Crystal record: Ca2AuAlO4 (P4/mmm)

This crystal was derived from Ca2AuGaO4 (P4/mmm; itself made from SrFeO2 by substitution) by replacing Ga by Al.

Structure relaxed by PBE in the program VASP. Relaxed separately: the machine-learned potential MACE-MPA-0.

Computing times, on virtual CPUs of a shared server
Method | k-points | One run
PBE (VASP) | 10×10×6 | 3.5 min on 2 CPUs
MACE-MPA-0 | n/a | under 1 s on 1 CPU
One run is the wall time to compute the 8-atom cell from scratch, at fixed geometry with those k-points, plus any analysis of its bands, orbitals and charges, which differs between methods.

A machine-learned potential finds that this structure, once disturbed, distorts and gains at least 364 meV per atom. The density of states is a broadened average over interpolated bands, and can be 20% or more from the value at the Fermi level itself.

Method | Formation energy (eV/atom) | Volume per atom (Å³) | Bulk modulus (GPa) | Density of states at E_F (states/eV per atom)
PBE | −1.856 | 13.33 | n/a | 0.20
MACE-MPA-0 | −1.993 | 13.04 | 116 | n/a

It has no band gap in PBE.

At 0 K, MACE-MPA-0 finds it unstable, with imaginary vibration at the zone centre (down to 182i cm⁻¹).

Tetragonal, P4/mmm (No. 123), with a = 4.083 Å, c = 6.397 Å
O 2f (0, 1/2, 0), 2e (0, 1/2, 1/2)
Ca 2h (1/2, 1/2, 0.246)
Al 1b (0, 0, 1/2)
Au 1a (0, 0, 0)